Relaxed structures: SnS

Hydrostatic pressure was applied to SnS. The atoms and the lattice relaxed at each pressure.

SnS (Pnma), relaxed in r2SCAN-L (VASP):
{"group": "Pnma", "cell": {"a": 11.408, "b": 3.959, "c": 4.537}, "sites": [["S", "4c", 0.1523, 0.75, 0.5151], ["Sn", "4c", 0.1216, 0.25, 0.135]]}

SnS (Pnma), at 1.5 GPa, relaxed in r2SCAN-L (VASP):
{"group": "Pnma", "cell": {"a": 11.229, "b": 3.961, "c": 4.386}, "sites": [["S", "4c", 0.15, 0.75, 0.5179], ["Sn", "4c", 0.1198, 0.25, 0.1242]]}

SnS (Pnma), at 3 GPa, relaxed in optB86b-vdW (VASP):
{"group": "Pnma", "cell": {"a": 11.026, "b": 3.985, "c": 4.137}, "sites": [["S", "4c", 0.1453, 0.75, 0.5243], ["Sn", "4c", 0.1181, 0.25, 0.0927]]}

SnS (Pnma), at 3 GPa, relaxed in r2SCAN-L (VASP):
{"group": "Pnma", "cell": {"a": 11.028, "b": 3.94, "c": 4.313}, "sites": [["S", "4c", 0.1482, 0.75, 0.5217], ["Sn", "4c", 0.1172, 0.25, 0.1223]]}

SnS (Pnma), at 4.5 GPa, relaxed in r2SCAN-L (VASP):
{"group": "Pnma", "cell": {"a": 10.94, "b": 3.935, "c": 4.217}, "sites": [["S", "4c", 0.1474, 0.75, 0.5215], ["Sn", "4c", 0.1167, 0.25, 0.1121]]}
